Relaxed structures: ZrTi3O8

In ZrTi3O8, every Ti atom was replaced by Si, Ge, Nb or Hf. Each began in the structure of ZrTi3O8, and the atoms and the lattice relaxed within its symmetry.

ZrSi3O8 (Pm), relaxed in PBEsol (VASP):
{"group": "Pm", "cell": {"a": 5.578, "b": 3.634, "c": 8.267, "beta": 90.0}, "sites": [["O", "1a", 0.2123, 0, 0.7741], ["O", "1a", 0.5082, 0, 0.0675], ["O", "1a", 0.7065, 0, 0.7462], ["O", "1a", 0.9679, 0, 0.4521], ["O", "1b", 0.3403, 0.5, 0.2609], ["O", "1b", 0.4756, 0.5, 0.9081], ["O", "1b", 0.8051, 0.5, 0.1781], ["O", "1b", 0.9859, 0.5, 0.6195], ["Si", "1a", 0.4716, 0, 0.8612], ["Si", "1a", 0.9704, 0, 0.6625], ["Si", "1b", 0.5308, 0.5, 0.1106], ["Zr", "1b", 0.0255, 0.5, 0.3593]]}

ZrGe3O8 (Pm), relaxed in PBEsol (VASP):
{"group": "Pm", "cell": {"a": 5.066, "b": 3.779, "c": 8.438, "beta": 90.91}, "sites": [["Ge", "1a", 0.4087, 0, 0.8658], ["Ge", "1a", 0.9047, 0, 0.6504], ["Ge", "1b", 0.5984, 0.5, 0.1133], ["O", "1a", 0.0013, 0, 0.4374], ["O", "1a", 0.0655, 0, 0.839], ["O", "1a", 0.5329, 0, 0.0728], ["O", "1a", 0.5591, 0, 0.6778], ["O", "1b", 0.465, 0.5, 0.3067], ["O", "1b", 0.4698, 0.5, 0.909], ["O", "1b", 0.9375, 0.5, 0.1531], ["O", "1b", 0.9637, 0.5, 0.6079], ["Zr", "1b", 0.0934, 0.5, 0.3668]]}

ZrNb3O8 (Pmm2), relaxed in PBEsol (VASP):
{"group": "Pmm2", "cell": {"a": 4.086, "b": 6.583, "c": 8.311}, "sites": [["Nb", "1a", 0, 0, 0.6555], ["Nb", "1b", 0, 0.5, 0.8811], ["Nb", "1d", 0.5, 0.5, 0.1102], ["O", "1a", 0, 0, 0.416], ["O", "1b", 0, 0.5, 0.1183], ["O", "1c", 0.5, 0, 0.6048], ["O", "1d", 0.5, 0.5, 0.8697], ["O", "2g", 0, 0.2347, 0.7775], ["O", "2h", 0.5, 0.2446, 0.2201], ["Zr", "1c", 0.5, 0, 0.3492]]}

ZrHf3O8 (Pmm2), relaxed in PBEsol (VASP):
{"group": "Pmm2", "cell": {"a": 3.977, "b": 6.434, "c": 9.622}, "sites": [["Hf", "1a", 0, 0, 0.6392], ["Hf", "1b", 0, 0.5, 0.8619], ["Hf", "1d", 0.5, 0.5, 0.1358], ["O", "1a", 0, 0, 0.4213], ["O", "1b", 0, 0.5, 0.0807], ["O", "1c", 0.5, 0, 0.5842], ["O", "1d", 0.5, 0.5, 0.9177], ["O", "2g", 0, 0.2503, 0.7506], ["O", "2h", 0.5, 0.2509, 0.2482], ["Zr", "1c", 0.5, 0, 0.3616]]}

ZrNb3O8 (Pm), held on the lattice of ZrTi3O8, relaxed in PBEsol (VASP):
{"group": "Pm", "cell": {"a": 6.039, "b": 3.79, "c": 9.187, "beta": 90.82}, "sites": [["Nb", "1a", 0.02, 0, 0.3526], ["Nb", "1a", 0.5191, 0, 0.117], ["Nb", "1b", 0.4786, 0.5, 0.8875], ["O", "1a", 0.2335, 0, 0.2045], ["O", "1a", 0.3613, 0, 0.9095], ["O", "1a", 0.7425, 0, 0.2826], ["O", "1a", 0.9289, 0, 0.5704], ["O", "1b", 0.0708, 0.5, 0.416], ["O", "1b", 0.2769, 0.5, 0.7169], ["O", "1b", 0.6316, 0.5, 0.0993], ["O", "1b", 0.7517, 0.5, 0.7992], ["Zr", "1b", 0.9851, 0.5, 0.6446]]}
